Relaxed structures: ThCd2

Films of ThCd2 with (11-20) faces were cut to different thicknesses. Each has the bulk's composition, and bare surfaces. The in-plane lattice was held at the bulk's, and all atoms relaxed.

ThCd2 (P6/mmm), relaxed in r2SCAN:
{"group": "P6/mmm", "cell": {"a": 5.066, "c": 3.437}, "sites": [["Cd", "2d", "1/3", "2/3", 0.5], ["Th", "1a", 0, 0, 0]]}

ThCd2 (P6/mmm), relaxed in PBEsol:
{"group": "P6/mmm", "cell": {"a": 5.008, "c": 3.376}, "sites": [["Cd", "2d", "1/3", "2/3", 0.5], ["Th", "1a", 0, 0, 0]]}

The (11-20) surface of ThCd2 (P6/mmm), 7.5 Å film, relaxed in r2SCAN:
9
Lattice="8.774 0 0 0 3.4374 0 0 0 18.0238" pbc="T T F"
Cd 1.476 1.719 6.324
Cd 7.298 1.719 6.324
Th 4.387 0 6.604
Th 0 0 9.012
Cd 2.884 1.719 9.012
Cd 5.89 1.719 9.012
Th 4.387 0 11.42
Cd 1.476 1.719 11.7
Cd 7.298 1.719 11.7

The (11-20) surface of ThCd2 (P6/mmm), 7.5 Å film, relaxed in PBEsol:
9
Lattice="8.674 0 0 0 3.3758 0 0 0 18.0238" pbc="T T F"
Cd 1.459 1.688 6.365
Cd 7.215 1.688 6.365
Th 4.337 0 6.645
Th 0 0 9.012
Cd 2.847 1.688 9.012
Cd 5.827 1.688 9.012
Th 4.337 0 11.379
Cd 1.459 1.688 11.659
Cd 7.215 1.688 11.659

The (11-20) surface of ThCd2 (P6/mmm), 10.0 Å film, relaxed in r2SCAN:
12
Lattice="8.774 0 0 0 3.4374 0 0 0 20.5357" pbc="T T F"
Cd 1.495 1.719 6.294
Cd 7.279 1.719 6.294
Th 4.387 0 6.613
Th 0 0 8.883
Cd 2.924 1.719 9.041
Cd 5.85 1.719 9.041
Cd 1.463 1.719 11.495
Cd 7.311 1.719 11.495
Th 4.387 0 11.652
Th 0 0 13.923
Cd 2.892 1.719 14.241
Cd 5.882 1.719 14.241

The (11-20) surface of ThCd2 (P6/mmm), 10.0 Å film, relaxed in PBEsol:
12
Lattice="8.674 0 0 0 3.3758 0 0 0 20.5357" pbc="T T F"
Cd 1.475 1.688 6.354
Cd 7.199 1.688 6.354
Th 4.337 0 6.657
Th 0 0 8.917
Cd 2.888 1.688 9.05
Cd 5.786 1.688 9.05
Cd 1.449 1.688 11.486
Cd 7.225 1.688 11.486
Th 4.337 0 11.618
Th 0 0 13.879
Cd 2.862 1.688 14.181
Cd 5.812 1.688 14.181

The (11-20) surface of ThCd2 (P6/mmm), 12.6 Å film, relaxed in r2SCAN:
15
Lattice="8.774 0 0 0 3.4374 0 0 0 23.0475" pbc="T T F"
Cd 1.494 1.719 6.283
Cd 7.281 1.719 6.283
Th 4.387 0 6.616
Th 0 0 8.878
Cd 2.892 1.719 9.023
Cd 5.882 1.719 9.023
Th 4.387 0 11.524
Cd 1.423 1.719 11.524
Cd 7.351 1.719 11.524
Cd 2.892 1.719 14.024
Cd 5.882 1.719 14.024
Th 0 0 14.17
Th 4.387 0 16.432
Cd 1.494 1.719 16.764
Cd 7.281 1.719 16.764

The (11-20) surface of ThCd2 (P6/mmm), 12.6 Å film, relaxed in PBEsol:
15
Lattice="8.674 0 0 0 3.3758 0 0 0 23.0475" pbc="T T F"
Cd 1.474 1.688 6.36
Cd 7.2 1.688 6.36
Th 4.337 0 6.67
Th 0 0 8.933
Cd 2.863 1.688 9.045
Cd 5.811 1.688 9.045
Th 4.337 0 11.524
Cd 1.416 1.688 11.524
Cd 7.258 1.688 11.524
Cd 2.863 1.688 14.002
Cd 5.811 1.688 14.002
Th 0 0 14.115
Th 4.337 0 16.378
Cd 1.474 1.688 16.687
Cd 7.2 1.688 16.687

The (11-20) surface of ThCd2 (P6/mmm), 15.1 Å film, relaxed in r2SCAN:
18
Lattice="8.774 0 0 0 3.4374 0 0 0 25.5594" pbc="T T F"
Cd 1.492 1.719 6.269
Cd 7.282 1.719 6.269
Th 4.387 0 6.594
Th 0 0 8.875
Cd 2.898 1.719 9.001
Cd 5.876 1.719 9.001
Th 4.387 0 11.513
Cd 1.448 1.719 11.503
Cd 7.326 1.719 11.503
Th 0 0 14.047
Cd 2.939 1.719 14.056
Cd 5.835 1.719 14.056
Cd 1.489 1.719 16.558
Cd 7.285 1.719 16.558
Th 4.387 0 16.684
Th 0 0 18.965
Cd 2.895 1.719 19.29
Cd 5.879 1.719 19.29

The (11-20) surface of ThCd2 (P6/mmm), 15.1 Å film, relaxed in PBEsol:
18
Lattice="8.674 0 0 0 3.3758 0 0 0 25.5594" pbc="T T F"
Cd 1.473 1.688 6.361
Cd 7.201 1.688 6.361
Th 4.337 0 6.665
Th 0 0 8.938
Cd 2.867 1.688 9.042
Cd 5.807 1.688 9.042
Th 4.337 0 11.53
Cd 1.435 1.688 11.518
Cd 7.239 1.688 11.518
Th 0 0 14.029
Cd 2.902 1.688 14.041
Cd 5.772 1.688 14.041
Cd 1.47 1.688 16.518
Cd 7.204 1.688 16.518
Th 4.337 0 16.621
Th 0 0 18.895
Cd 2.864 1.688 19.199
Cd 5.81 1.688 19.199
